Relaxed structures: C14H12O8S4

Hydrostatic pressure was applied to C14H12O8S4. The atoms and the lattice relaxed at each pressure.

C14H12O8S4 (P-1), relaxed in r2SCAN+D3(BJ):
{"group": "P-1", "cell": {"a": 6.841, "b": 7.753, "c": 8.379, "alpha": 102.95, "beta": 98.32, "gamma": 99.57}, "sites": [["C", "2i", 0.0768, 0.097, 0.766], ["C", "2i", 0.0785, 0.5454, 0.9754], ["C", "2i", 0.3205, 0.6765, 0.8033], ["C", "2i", 0.3394, 0.2465, 0.4841], ["C", "2i", 0.3629, 0.1746, 0.9821], ["C", "2i", 0.3886, 0.7204, 0.6548], ["C", "2i", 0.4316, 0.7108, 0.9584], ["H", "2i", 0.0078, 0.1686, 0.683], ["H", "2i", 0.0131, 0.9223, 0.1403], ["H", "2i", 0.098, 0.9672, 0.696], ["H", "2i", 0.1855, 0.2671, 0.4651], ["H", "2i", 0.3422, 0.1044, 0.4746], ["H", "2i", 0.4238, 0.3283, 0.6048], ["O", "2i", 0.2732, 0.2099, 0.8436], ["O", "2i", 0.2809, 0.7665, 0.5504], ["O", "2i", 0.2906, 0.0596, 0.0451], ["O", "2i", 0.4253, 0.3041, 0.3529], ["S", "2i", 0.0669, 0.5746, 0.7724], ["S", "2i", 0.3114, 0.6426, 0.1095]]}

C14H12O8S4 (P-1), relaxed in r2SCAN+D4:
{"group": "P-1", "cell": {"a": 6.856, "b": 7.792, "c": 8.399, "alpha": 103.04, "beta": 98.11, "gamma": 99.76}, "sites": [["C", "2i", 0.0783, 0.097, 0.7677], ["C", "2i", 0.0786, 0.5451, 0.9755], ["C", "2i", 0.3207, 0.676, 0.8039], ["C", "2i", 0.3392, 0.2468, 0.4832], ["C", "2i", 0.3639, 0.1747, 0.9823], ["C", "2i", 0.3891, 0.7199, 0.6558], ["C", "2i", 0.4312, 0.7106, 0.9585], ["H", "2i", 0.0104, 0.1671, 0.6837], ["H", "2i", 0.0122, 0.9206, 0.1387], ["H", "2i", 0.099, 0.967, 0.6992], ["H", "2i", 0.186, 0.268, 0.465], ["H", "2i", 0.3407, 0.105, 0.4726], ["H", "2i", 0.4238, 0.3275, 0.6037], ["O", "2i", 0.2743, 0.2099, 0.8446], ["O", "2i", 0.282, 0.7661, 0.5521], ["O", "2i", 0.2918, 0.0599, 0.045], ["O", "2i", 0.4253, 0.3046, 0.3525], ["S", "2i", 0.0678, 0.5737, 0.7729], ["S", "2i", 0.3108, 0.6423, 0.1091]]}

C14H12O8S4 (P-1), at 1.5 GPa, relaxed in r2SCAN+D3(BJ):
{"group": "P-1", "cell": {"a": 6.728, "b": 7.338, "c": 8.219, "alpha": 104.3, "beta": 98.79, "gamma": 98.65}, "sites": [["C", "2i", 0.067, 0.0915, 0.7477], ["C", "2i", 0.0782, 0.5491, 0.976], ["C", "2i", 0.3227, 0.6776, 0.801], ["C", "2i", 0.333, 0.247, 0.4885], ["C", "2i", 0.3513, 0.1739, 0.9778], ["C", "2i", 0.3913, 0.7172, 0.6493], ["C", "2i", 0.4378, 0.7116, 0.9596], ["H", "2i", 0.0074, 0.8235, 0.3247], ["H", "2i", 0.0198, 0.9417, 0.159], ["H", "2i", 0.0897, 0.9608, 0.6623], ["H", "2i", 0.178, 0.2739, 0.4724], ["H", "2i", 0.3329, 0.0953, 0.4737], ["H", "2i", 0.4221, 0.3309, 0.6129], ["O", "2i", 0.267, 0.2067, 0.8322], ["O", "2i", 0.2711, 0.0597, 0.043], ["O", "2i", 0.2801, 0.76, 0.5391], ["O", "2i", 0.4183, 0.3068, 0.3558], ["S", "2i", 0.0631, 0.5827, 0.7707], ["S", "2i", 0.3152, 0.6494, 0.1142]]}

C14H12O8S4 (P-1), at 1.5 GPa, relaxed in rVV10:
{"group": "P-1", "cell": {"a": 6.753, "b": 7.331, "c": 8.256, "alpha": 103.72, "beta": 99.39, "gamma": 98.36}, "sites": [["C", "2i", 0.0633, 0.0897, 0.7465], ["C", "2i", 0.0777, 0.5491, 0.9756], ["C", "2i", 0.3208, 0.6786, 0.7989], ["C", "2i", 0.3339, 0.2451, 0.4903], ["C", "2i", 0.3511, 0.173, 0.9801], ["C", "2i", 0.3881, 0.7185, 0.6471], ["C", "2i", 0.4376, 0.7129, 0.9579], ["H", "2i", 0.0129, 0.8224, 0.324], ["H", "2i", 0.0218, 0.9468, 0.1601], ["H", "2i", 0.0864, 0.9605, 0.6592], ["H", "2i", 0.1778, 0.2718, 0.4719], ["H", "2i", 0.3348, 0.0925, 0.4756], ["H", "2i", 0.4222, 0.3289, 0.6153], ["O", "2i", 0.2655, 0.2052, 0.8317], ["O", "2i", 0.2703, 0.0592, 0.0471], ["O", "2i", 0.2761, 0.7639, 0.5359], ["O", "2i", 0.4202, 0.3075, 0.3577], ["S", "2i", 0.06, 0.5827, 0.7684], ["S", "2i", 0.3167, 0.6504, 0.1141]]}

C14H12O8S4 (P-1), at 1.5 GPa, relaxed in r2SCAN+D4:
{"group": "P-1", "cell": {"a": 6.735, "b": 7.358, "c": 8.23, "alpha": 104.25, "beta": 98.74, "gamma": 98.79}, "sites": [["C", "2i", 0.0676, 0.0918, 0.748], ["C", "2i", 0.0783, 0.5489, 0.9761], ["C", "2i", 0.3229, 0.6775, 0.8015], ["C", "2i", 0.333, 0.2469, 0.4878], ["C", "2i", 0.3516, 0.174, 0.9776], ["C", "2i", 0.3915, 0.7172, 0.65], ["C", "2i", 0.4377, 0.7114, 0.9597], ["H", "2i", 0.0066, 0.8237, 0.3244], ["H", "2i", 0.0195, 0.9414, 0.1589], ["H", "2i", 0.0904, 0.9614, 0.663], ["H", "2i", 0.1783, 0.2739, 0.4719], ["H", "2i", 0.3322, 0.0954, 0.4729], ["H", "2i", 0.4223, 0.3303, 0.612], ["O", "2i", 0.2673, 0.2072, 0.8325], ["O", "2i", 0.2717, 0.0593, 0.0423], ["O", "2i", 0.2805, 0.7599, 0.5401], ["O", "2i", 0.4183, 0.3065, 0.3551], ["S", "2i", 0.0636, 0.5824, 0.7711], ["S", "2i", 0.315, 0.649, 0.114]]}

C14H12O8S4 (P-1), at 3 GPa, relaxed in r2SCAN+D3(BJ):
{"group": "P-1", "cell": {"a": 6.683, "b": 6.858, "c": 8.272, "alpha": 104.39, "beta": 99.25, "gamma": 98.63}, "sites": [["C", "2i", 0.0627, 0.0896, 0.73], ["C", "2i", 0.0783, 0.5555, 0.9782], ["C", "2i", 0.3281, 0.6875, 0.8062], ["C", "2i", 0.336, 0.1754, 0.9723], ["C", "2i", 0.3368, 0.2451, 0.4908], ["C", "2i", 0.393, 0.7186, 0.6514], ["C", "2i", 0.4448, 0.7206, 0.9643], ["H", "2i", 0.0093, 0.8038, 0.3254], ["H", "2i", 0.0218, 0.9598, 0.1813], ["H", "2i", 0.0776, 0.9591, 0.6306], ["H", "2i", 0.1862, 0.2869, 0.4844], ["H", "2i", 0.3244, 0.0807, 0.474], ["H", "2i", 0.44, 0.3295, 0.6108], ["O", "2i", 0.2332, 0.0787, 0.0435], ["O", "2i", 0.2701, 0.1961, 0.8166], ["O", "2i", 0.2739, 0.7484, 0.5361], ["O", "2i", 0.4138, 0.2994, 0.3524], ["S", "2i", 0.0641, 0.599, 0.7771], ["S", "2i", 0.3168, 0.6624, 0.1178]]}

C14H12O8S4 (P-1), at 3 GPa, relaxed in rVV10:
{"group": "P-1", "cell": {"a": 6.716, "b": 6.903, "c": 8.302, "alpha": 104.07, "beta": 99.68, "gamma": 98.38}, "sites": [["C", "2i", 0.0599, 0.0888, 0.7311], ["C", "2i", 0.0777, 0.5549, 0.9776], ["C", "2i", 0.3254, 0.6869, 0.8036], ["C", "2i", 0.3377, 0.2442, 0.4925], ["C", "2i", 0.3377, 0.1748, 0.9749], ["C", "2i", 0.3896, 0.7192, 0.6492], ["C", "2i", 0.4436, 0.7205, 0.9622], ["H", "2i", 0.0128, 0.8048, 0.3255], ["H", "2i", 0.0236, 0.9599, 0.1793], ["H", "2i", 0.0751, 0.9583, 0.6323], ["H", "2i", 0.1858, 0.2845, 0.4836], ["H", "2i", 0.3273, 0.0801, 0.4755], ["H", "2i", 0.4394, 0.3287, 0.6136], ["O", "2i", 0.2361, 0.0767, 0.0467], ["O", "2i", 0.2689, 0.1961, 0.8177], ["O", "2i", 0.2706, 0.7527, 0.5333], ["O", "2i", 0.4162, 0.3013, 0.3545], ["S", "2i", 0.0606, 0.5974, 0.7743], ["S", "2i", 0.3179, 0.6625, 0.1175]]}

C14H12O8S4 (P-1), at 3 GPa, relaxed in r2SCAN+D4:
{"group": "P-1", "cell": {"a": 6.688, "b": 6.875, "c": 8.28, "alpha": 104.28, "beta": 99.24, "gamma": 98.77}, "sites": [["C", "2i", 0.063, 0.0898, 0.7302], ["C", "2i", 0.0785, 0.5552, 0.9782], ["C", "2i", 0.3284, 0.6876, 0.8067], ["C", "2i", 0.3363, 0.1753, 0.972], ["C", "2i", 0.337, 0.2452, 0.4904], ["C", "2i", 0.3933, 0.719, 0.6522], ["C", "2i", 0.4448, 0.7205, 0.9646], ["H", "2i", 0.0091, 0.8043, 0.3254], ["H", "2i", 0.0217, 0.9598, 0.1812], ["H", "2i", 0.078, 0.9597, 0.6312], ["H", "2i", 0.1865, 0.2867, 0.484], ["H", "2i", 0.3245, 0.0814, 0.4743], ["H", "2i", 0.4403, 0.3298, 0.6099], ["O", "2i", 0.2339, 0.0777, 0.0429], ["O", "2i", 0.2701, 0.1966, 0.8168], ["O", "2i", 0.2743, 0.7489, 0.5371], ["O", "2i", 0.4137, 0.299, 0.3518], ["S", "2i", 0.0646, 0.5989, 0.7774], ["S", "2i", 0.3169, 0.6615, 0.1176]]}

C14H12O8S4 (P-1), at 4.5 GPa, relaxed in r2SCAN+D3(BJ):
{"group": "P-1", "cell": {"a": 6.626, "b": 6.637, "c": 8.255, "alpha": 99.4, "beta": 104.85, "gamma": 98.25}, "sites": [["C", "2i", 0.0873, 0.0592, 0.7236], ["C", "2i", 0.1759, 0.3304, 0.9696], ["C", "2i", 0.2425, 0.3386, 0.4933], ["C", "2i", 0.2746, 0.5526, 0.0334], ["C", "2i", 0.2809, 0.6068, 0.3486], ["C", "2i", 0.3087, 0.6701, 0.1923], ["C", "2i", 0.4415, 0.9218, 0.0209], ["H", "2i", 0.0358, 0.9743, 0.8119], ["H", "2i", 0.0468, 0.9299, 0.3793], ["H", "2i", 0.0723, 0.323, 0.4768], ["H", "2i", 0.202, 0.9895, 0.6722], ["H", "2i", 0.2908, 0.1893, 0.4911], ["H", "2i", 0.3292, 0.4476, 0.6114], ["O", "2i", 0.0892, 0.2194, 0.043], ["O", "2i", 0.1892, 0.27, 0.8099], ["O", "2i", 0.2599, 0.7305, 0.467], ["O", "2i", 0.2925, 0.4108, 0.3512], ["S", "2i", 0.3297, 0.6827, 0.8796], ["S", "2i", 0.395, 0.9359, 0.2213]]}

C14H12O8S4 (P-1), at 4.5 GPa, relaxed in rVV10:
{"group": "P-1", "cell": {"a": 6.671, "b": 6.671, "c": 8.291, "alpha": 99.73, "beta": 104.65, "gamma": 97.91}, "sites": [["C", "2i", 0.0867, 0.0579, 0.7247], ["C", "2i", 0.1758, 0.3325, 0.9728], ["C", "2i", 0.2411, 0.3391, 0.494], ["C", "2i", 0.2752, 0.554, 0.0359], ["C", "2i", 0.2819, 0.6106, 0.3512], ["C", "2i", 0.31, 0.6732, 0.1951], ["C", "2i", 0.442, 0.9225, 0.0215], ["H", "2i", 0.0357, 0.9739, 0.8136], ["H", "2i", 0.0473, 0.9309, 0.3781], ["H", "2i", 0.0706, 0.3243, 0.4748], ["H", "2i", 0.2017, 0.9878, 0.6728], ["H", "2i", 0.289, 0.1888, 0.4903], ["H", "2i", 0.3256, 0.4465, 0.6137], ["O", "2i", 0.0886, 0.2218, 0.0467], ["O", "2i", 0.1886, 0.2703, 0.8111], ["O", "2i", 0.2575, 0.7341, 0.4702], ["O", "2i", 0.2962, 0.4135, 0.3535], ["S", "2i", 0.3294, 0.682, 0.8801], ["S", "2i", 0.3962, 0.9396, 0.2236]]}

C14H12O8S4 (P-1), at 4.5 GPa, relaxed in r2SCAN+D4:
{"group": "P-1", "cell": {"a": 6.64, "b": 6.642, "c": 8.26, "alpha": 99.38, "beta": 104.77, "gamma": 98.35}, "sites": [["C", "2i", 0.0875, 0.0598, 0.724], ["C", "2i", 0.1759, 0.3308, 0.9697], ["C", "2i", 0.2426, 0.3387, 0.4928], ["C", "2i", 0.275, 0.5527, 0.0334], ["C", "2i", 0.2809, 0.6067, 0.3483], ["C", "2i", 0.3088, 0.6701, 0.1921], ["C", "2i", 0.4418, 0.9217, 0.021], ["H", "2i", 0.036, 0.9747, 0.8121], ["H", "2i", 0.0463, 0.9291, 0.3786], ["H", "2i", 0.0727, 0.3229, 0.4764], ["H", "2i", 0.2017, 0.99, 0.6723], ["H", "2i", 0.2905, 0.1894, 0.4906], ["H", "2i", 0.329, 0.4475, 0.6109], ["O", "2i", 0.0883, 0.2201, 0.0428], ["O", "2i", 0.1899, 0.2703, 0.8103], ["O", "2i", 0.2597, 0.7302, 0.4664], ["O", "2i", 0.2927, 0.4109, 0.3509], ["S", "2i", 0.3307, 0.6827, 0.8799], ["S", "2i", 0.3952, 0.9356, 0.2211]]}
